Relaxed structures: TaVB4

In TaVB4, every Ta atom was replaced by Ti, Zr or Mo. Each began in the structure of TaVB4, and the atoms and the lattice relaxed within its symmetry.

TaVB4 (P6/mmm), relaxed in rVV10 (Quantum ESPRESSO):
{"group": "P6/mmm", "cell": {"a": 3.062, "c": 6.369}, "sites": [["B", "4h", "1/3", "2/3", 0.2635], ["Ta", "1a", 0, 0, 0], ["V", "1b", 0, 0, 0.5]]}

TaVB4 (P6/mmm), relaxed in OFR2 (VASP):
{"group": "P6/mmm", "cell": {"a": 3.051, "c": 6.292}, "sites": [["B", "4h", "1/3", "2/3", 0.2635], ["Ta", "1a", 0, 0, 0], ["V", "1b", 0, 0, 0.5]]}

TaVB4 (P6/mmm), relaxed in r2SCAN+SOC (our DFT code):
{"group": "P6/mmm", "cell": {"a": 3.046, "c": 6.307}, "sites": [["B", "4h", "1/3", "2/3", 0.2631], ["Ta", "1a", 0, 0, 0], ["V", "1b", 0, 0, 0.5]]}

TiVB4 (P6/mmm), relaxed in r2SCAN (our DFT code):
{"group": "P6/mmm", "cell": {"a": 3.004, "c": 6.235}, "sites": [["B", "4h", "1/3", "2/3", 0.2567], ["Ti", "1a", 0, 0, 0], ["V", "1b", 0, 0, 0.5]]}

TiVB4 (P6/mmm), relaxed in PBEsol (our DFT code):
{"group": "P6/mmm", "cell": {"a": 2.998, "c": 6.172}, "sites": [["B", "4h", "1/3", "2/3", 0.2565], ["Ti", "1a", 0, 0, 0], ["V", "1b", 0, 0, 0.5]]}

TiVB4 (P6/mmm), relaxed in rVV10 (Quantum ESPRESSO):
{"group": "P6/mmm", "cell": {"a": 3.017, "c": 6.278}, "sites": [["B", "4h", "1/3", "2/3", 0.2563], ["Ti", "1a", 0, 0, 0], ["V", "1b", 0, 0, 0.5]]}

TiVB4 (P6/mmm), relaxed in OFR2 (VASP):
{"group": "P6/mmm", "cell": {"a": 3.009, "c": 6.219}, "sites": [["B", "4h", "1/3", "2/3", 0.2567], ["Ti", "1a", 0, 0, 0], ["V", "1b", 0, 0, 0.5]]}

TiVB4 (P6/mmm), relaxed in r2SCAN+SOC (our DFT code):
{"group": "P6/mmm", "cell": {"a": 3.004, "c": 6.235}, "sites": [["B", "4h", "1/3", "2/3", 0.2567], ["Ti", "1a", 0, 0, 0], ["V", "1b", 0, 0, 0.5]]}

ZrVB4 (P6/mmm), relaxed in rVV10 (Quantum ESPRESSO):
{"group": "P6/mmm", "cell": {"a": 3.089, "c": 6.622}, "sites": [["B", "4h", "1/3", "2/3", 0.2727], ["V", "1b", 0, 0, 0.5], ["Zr", "1a", 0, 0, 0]]}

ZrVB4 (P6/mmm), relaxed in r2SCAN+SOC (our DFT code):
{"group": "P6/mmm", "cell": {"a": 3.076, "c": 6.583}, "sites": [["B", "4h", "1/3", "2/3", 0.2732], ["V", "1b", 0, 0, 0.5], ["Zr", "1a", 0, 0, 0]]}

MoVB4 (P6/mmm), relaxed in PBEsol (our DFT code):
{"group": "P6/mmm", "cell": {"a": 3.016, "c": 6.197}, "sites": [["B", "4h", "1/3", "2/3", 0.2625], ["Mo", "1a", 0, 0, 0], ["V", "1b", 0, 0, 0.5]]}

MoVB4 (P6/mmm), relaxed in rVV10 (Quantum ESPRESSO):
{"group": "P6/mmm", "cell": {"a": 3.035, "c": 6.323}, "sites": [["B", "4h", "1/3", "2/3", 0.2627], ["Mo", "1a", 0, 0, 0], ["V", "1b", 0, 0, 0.5]]}

MoVB4 (P6/mmm), relaxed in OFR2 (VASP):
{"group": "P6/mmm", "cell": {"a": 3.026, "c": 6.234}, "sites": [["B", "4h", "1/3", "2/3", 0.2625], ["Mo", "1a", 0, 0, 0], ["V", "1b", 0, 0, 0.5]]}

MoVB4 (P6/mmm), relaxed in r2SCAN+SOC (our DFT code):
{"group": "P6/mmm", "cell": {"a": 3.022, "c": 6.248}, "sites": [["B", "4h", "1/3", "2/3", 0.2624], ["Mo", "1a", 0, 0, 0], ["V", "1b", 0, 0, 0.5]]}

ZrVB4 (P6/mmm), held on the lattice of TaVB4, relaxed in r2SCAN (our DFT code):
{"group": "P6/mmm", "cell": {"a": 3.047, "c": 6.307}, "sites": [["B", "4h", "1/3", "2/3", 0.2733], ["V", "1b", 0, 0, 0.5], ["Zr", "1a", 0, 0, 0]]}

ZrVB4 (P6/mmm), held on the lattice of TaVB4, relaxed in PBEsol (our DFT code):
{"group": "P6/mmm", "cell": {"a": 3.043, "c": 6.256}, "sites": [["B", "4h", "1/3", "2/3", 0.273], ["V", "1b", 0, 0, 0.5], ["Zr", "1a", 0, 0, 0]]}

ZrVB4 (P6/mmm), held on the lattice of TaVB4, relaxed in rVV10 (Quantum ESPRESSO):
{"group": "P6/mmm", "cell": {"a": 3.062, "c": 6.368}, "sites": [["B", "4h", "1/3", "2/3", 0.2729], ["V", "1b", 0, 0, 0.5], ["Zr", "1a", 0, 0, 0]]}

ZrVB4 (P6/mmm), held on the lattice of TaVB4, relaxed in OFR2 (VASP):
{"group": "P6/mmm", "cell": {"a": 3.051, "c": 6.292}, "sites": [["B", "4h", "1/3", "2/3", 0.2731], ["V", "1b", 0, 0, 0.5], ["Zr", "1a", 0, 0, 0]]}

ZrVB4 (P6/mmm), held on the lattice of TaVB4, relaxed in r2SCAN+SOC (our DFT code):
{"group": "P6/mmm", "cell": {"a": 3.046, "c": 6.307}, "sites": [["B", "4h", "1/3", "2/3", 0.2734], ["V", "1b", 0, 0, 0.5], ["Zr", "1a", 0, 0, 0]]}
